Relaxed structures: TaPtSi2

Films of TaPtSi2 with (100) faces were cut to different thicknesses. Each has the bulk's composition, and bare surfaces. Indices refer to the conventional cell of the ordered crystal (Pmn21). The in-plane lattice was held at the bulk's, and all atoms relaxed.

The (100) surface of TaPtSi2 (Pmn21), 3.5 Å film, relaxed in PBEsol (VASP):
8
Lattice="5.6188 0 0 0 6.3371 0 0 0 14.749" pbc="T T F"
Si 0.301 3.491 6.45
Si 3.475 6.008 6.495
Ta 1.401 1.222 6.6
Pt 4.137 1.954 7.041
Pt 1.482 5.122 7.708
Ta 4.218 4.391 8.149
Si 5.318 0.322 8.299
Si 2.143 2.839 8.254

The (100) surface of TaPtSi2 (Pmn21), 5.2 Å film, relaxed in PBEsol (VASP):
12
Lattice="5.6188 0 0 0 6.3371 0 0 0 16.4981" pbc="T T F"
Si 0.531 3.524 6.327
Si 3.32 5.868 6.593
Pt 4.073 1.997 6.693
Ta 1.319 1.191 6.754
Si 4.977 0.486 8.249
Si 2.246 2.908 8.249
Ta 4.489 4.283 8.249
Pt 1.489 5.186 8.249
Ta 1.319 1.191 9.744
Pt 4.073 1.997 9.805
Si 3.32 5.868 9.905
Si 0.531 3.524 10.171

The (100) surface of TaPtSi2 (Pmn21), 7.0 Å film, relaxed in PBEsol (VASP):
16
Lattice="5.6188 0 0 0 6.3371 0 0 0 18.2471" pbc="T T F"
Si 0.493 3.559 6.378
Ta 1.333 1.223 6.628
Si 3.334 5.937 6.578
Pt 4.143 1.964 6.783
Pt 1.462 5.17 8.099
Ta 4.345 4.276 8.207
Si 5.085 0.417 8.269
Si 2.243 2.803 8.25
Ta 1.274 1.107 10.04
Si 0.534 3.585 9.978
Si 3.376 5.971 9.997
Pt 4.156 2.002 10.149
Pt 1.475 5.132 11.464
Ta 4.285 4.392 11.619
Si 2.285 2.769 11.67
Si 5.126 0.39 11.869
